Crystal record: MgY2Au (P4/mmm)

MgY2Au was derived from MgY2Ag (P4/mmm) by replacing Ag by Au.

How was it computed?
r2SCAN: meta-GGA DFT (our DFT code), gave the structure
HSE06: hybrid DFT (our DFT code), relaxed for itself

Computing times, on virtual CPUs of a shared AMD EPYC server
Method | k-points | One run
r2SCAN (our DFT code) | 11×11×6 | 38 s on 1 CPU
LAK (VASP) | 11×11×6 | not given
OFR2 (VASP) | 11×11×6 | not given
HISS (our DFT code) | 9×9×5 | 37 s on 4 CPUs
HSE06 (our DFT code) | 9×9×5 | 32 s on 4 CPUs
One run is the wall time to compute the 4-atom cell from scratch, at fixed geometry with those k-points, plus any analysis of its bands, orbitals and charges, which differs between methods.

The plasma energy is the unscreened one, from the bands' slopes on the Fermi surface, which was sampled on a fine grid of its own, and not on the k-mesh. It is not the plasmon's energy, which is shifted by transitions between bands. Among metals that have been measured, Drude fits to optical data mostly come within 10% of such values for simple and noble metals. They are up to about 40% lower for transition metals and their compounds, and lower still for strongly correlated ones. The mean over directions is a root mean square. Spin-orbit coupling can matter with Au: in tests on metals with 5d elements, it lowered the plasma energy by 5% typically and 17% at most. The resistivity is only the part that phonons cause in a perfect, ordered crystal, by the Boltzmann equation with harmonic phonons and no thermal expansion. In tests, half of 74 compounds measured 1.1 to 2 times r2SCAN's value, or 1.2 to 2.1 times PBEsol's, in part from their defects. A quarter measured more, carbides often several times as much, and a few about a third less than was computed. Spin-orbit coupling is left out, and can matter with Au: in tests with Ta, W, Re, Ir and Pt, leaving it out put the resistivity 4 to 36% low. The mean over directions is the inverse of the mean conductivity, and is near a polycrystal's value. HSE06 tends to make a metal's bands too wide and its moments too large, so a GGA is often nearer to measurement.

Where are the atoms?
The crystal is tetragonal (P4/mmm). Its primitive cell in POSCAR format:
MgY2Au
1.0
3.6867 0 0
0 3.6867 0
0 0 7.3819
Mg Y Au
1 2 1
Direct
0.5 0.5 0
0 0 0.2699
0 0 0.7301
0.5 0.5 0.5

What does the calculation predict?
Method | Formation energy (eV/atom) | Volume per atom (Å³) | Resistivity from phonons at 300 K (mean over directions), in μΩ cm | Drude plasma energy (mean over directions), in eV
r2SCAN | −0.532 | 25.08 | 41.5 | 4.03
HSE06 | −0.526 | 25.05 | n/a | n/a

It has no band gap in r2SCAN, and the states at the Fermi level are mainly Y d. It has none in HISS or HSE06 either. PBEsol in our DFT code disagrees on the resistivity from phonons at 300 K (mean over directions), giving 55.4 μΩ cm. Local-orbital LDA in the program SIESTA disagrees on the volume per atom, giving 23.02 Å³.

What is known of its stability?
At 0 K, r2SCAN finds no imaginary vibration in a supercell of 128 atoms.